Relaxed structures: NiSi

In NiSi, one Si atom in 16 was replaced by Mn or Au. All runs used one cell of 32 atoms, in which the atoms and the lattice relaxed.

Mn substituting for Si in NiSi (Pmmn), 1 in 16, spin-polarized, relaxed in r2SCAN:
{"group": "Fmm2", "cell": {"a": 11.662, "b": 13.241, "c": 9.416}, "sites": [["Mn", "4a", 0, 0, 0.3243], ["Ni", "4a", 0, 0, 0.066], ["Ni", "4a", 0, 0, 0.5841], ["Ni", "8b", 0.25, 0.25, 0.0824], ["Ni", "8c", 0, 0.2476, 0.5784], ["Ni", "8d", 0.2491, 0, 0.5784], ["Ni", "16e", 0.1271, 0.1259, 0.9203], ["Ni", "16e", 0.1306, 0.1299, 0.4241], ["Si", "4a", 0, 0, 0.827], ["Si", "8b", 0.25, 0.25, 0.3276], ["Si", "8c", 0, 0.2481, 0.3295], ["Si", "8d", 0.244, 0, 0.3291], ["Si", "16e", 0.1212, 0.1242, 0.1702], ["Si", "16e", 0.1261, 0.1243, 0.6723]]}

Mn substituting for Si in NiSi (Pmmn), 1 in 16, spin-polarized, relaxed in PBEsol:
{"group": "Fmm2", "cell": {"a": 11.628, "b": 13.201, "c": 9.42}, "sites": [["Mn", "4a", 0, 0, 0.3213], ["Ni", "4a", 0, 0, 0.064], ["Ni", "4a", 0, 0, 0.581], ["Ni", "8b", 0.25, 0.25, 0.0826], ["Ni", "8c", 0, 0.2476, 0.5787], ["Ni", "8d", 0.2495, 0, 0.5785], ["Ni", "16e", 0.1276, 0.1256, 0.9205], ["Ni", "16e", 0.1293, 0.1295, 0.4245], ["Si", "4a", 0, 0, 0.826], ["Si", "8b", 0.25, 0.25, 0.3286], ["Si", "8c", 0, 0.2492, 0.3304], ["Si", "8d", 0.2425, 0, 0.3298], ["Si", "16e", 0.1198, 0.1233, 0.1706], ["Si", "16e", 0.1266, 0.124, 0.672]]}

Mn substituting for Si in NiSi (Pmmn), 1 in 16, spin-polarized, relaxed in HSE06 (doubtful: it relaxed to a cell whose proportions differ from the given one's by over 8%):
{"group": "Fmm2", "cell": {"a": 12.226, "b": 12.675, "c": 9.429}, "sites": [["Mn", "4a", 0, 0, 0.3272], ["Ni", "4a", 0, 0, 0.0667], ["Ni", "4a", 0, 0, 0.5872], ["Ni", "8b", 0.25, 0.25, 0.0831], ["Ni", "8c", 0, 0.2472, 0.5781], ["Ni", "8d", 0.2479, 0, 0.5783], ["Ni", "16e", 0.1272, 0.1271, 0.9201], ["Ni", "16e", 0.1317, 0.1306, 0.4238], ["Si", "4a", 0, 0, 0.8293], ["Si", "8b", 0.25, 0.25, 0.3273], ["Si", "8c", 0, 0.2458, 0.3301], ["Si", "8d", 0.246, 0, 0.3297], ["Si", "16e", 0.123, 0.1239, 0.1683], ["Si", "16e", 0.1253, 0.1248, 0.6719]]}

Au substituting for Si in NiSi (Pmmn), 1 in 16, relaxed in r2SCAN:
{"group": "Fmm2", "cell": {"a": 12.502, "b": 12.526, "c": 9.451}, "sites": [["Au", "4a", 0, 0, 0.3276], ["Ni", "4a", 0, 0, 0.0583], ["Ni", "4a", 0, 0, 0.5914], ["Ni", "8b", 0.25, 0.25, 0.0823], ["Ni", "8c", 0, 0.2495, 0.5795], ["Ni", "8d", 0.2494, 0, 0.5795], ["Ni", "16e", 0.1281, 0.128, 0.92], ["Ni", "16e", 0.1356, 0.1356, 0.4243], ["Si", "4a", 0, 0, 0.8273], ["Si", "8b", 0.25, 0.25, 0.3228], ["Si", "8c", 0, 0.2478, 0.3303], ["Si", "8d", 0.2477, 0, 0.3303], ["Si", "16e", 0.1227, 0.1227, 0.1708], ["Si", "16e", 0.1253, 0.1253, 0.6713]]}

Au substituting for Si in NiSi (Pmmn), 1 in 16, relaxed in PBEsol:
{"group": "Fmm2", "cell": {"a": 12.484, "b": 12.49, "c": 9.459}, "sites": [["Au", "4a", 0, 0, 0.673], ["Ni", "4a", 0, 0, 0.4098], ["Ni", "4a", 0, 0, 0.9417], ["Ni", "8b", 0.25, 0.25, 0.4178], ["Ni", "8c", 0, 0.2494, 0.4206], ["Ni", "8d", 0.2494, 0, 0.4206], ["Ni", "16e", 0.1279, 0.1279, 0.0798], ["Ni", "16e", 0.1353, 0.1353, 0.5754], ["Si", "4a", 0, 0, 0.1727], ["Si", "8b", 0.25, 0.25, 0.1766], ["Si", "8c", 0, 0.2478, 0.6691], ["Si", "8d", 0.2478, 0, 0.6691], ["Si", "16e", 0.1226, 0.1226, 0.8295], ["Si", "16e", 0.1253, 0.1253, 0.3291]]}

Au substituting for Si in NiSi (Pmmn), 1 in 16, relaxed in HSE06:
{"group": "Fmm2", "cell": {"a": 12.479, "b": 12.489, "c": 9.458}, "sites": [["Au", "4a", 0, 0, 0.6745], ["Ni", "4a", 0, 0, 0.4088], ["Ni", "4a", 0, 0, 0.9427], ["Ni", "8b", 0.25, 0.25, 0.4168], ["Ni", "8c", 0, 0.2496, 0.4202], ["Ni", "8d", 0.2496, 0, 0.4202], ["Ni", "16e", 0.1278, 0.1278, 0.0802], ["Ni", "16e", 0.1352, 0.1351, 0.5756], ["Si", "4a", 0, 0, 0.1725], ["Si", "8b", 0.25, 0.25, 0.1757], ["Si", "8c", 0, 0.2476, 0.6684], ["Si", "8d", 0.2476, 0, 0.6684], ["Si", "16e", 0.1228, 0.1228, 0.8302], ["Si", "16e", 0.1253, 0.1253, 0.3296]]}

Au substituting for Si in NiSi (Pmmn), 1 in 16, relaxed in HISS:
{"group": "I4mm", "cell": {"a": 8.762, "c": 9.423}, "sites": [["Au", "2a", 0, 0, 0.6754], ["Ni", "2a", 0, 0, 0.409], ["Ni", "2a", 0, 0, 0.9432], ["Ni", "4b", 0, 0.5, 0.4167], ["Ni", "8c", 0.2497, 0.2497, 0.4203], ["Ni", "8d", 0, 0.2558, 0.0801], ["Ni", "8d", 0, 0.2705, 0.5753], ["Si", "2a", 0, 0, 0.1726], ["Si", "4b", 0, 0.5, 0.1759], ["Si", "8c", 0.2476, 0.2476, 0.6683], ["Si", "8d", 0, 0.2458, 0.8302], ["Si", "8d", 0, 0.2506, 0.3295]]}
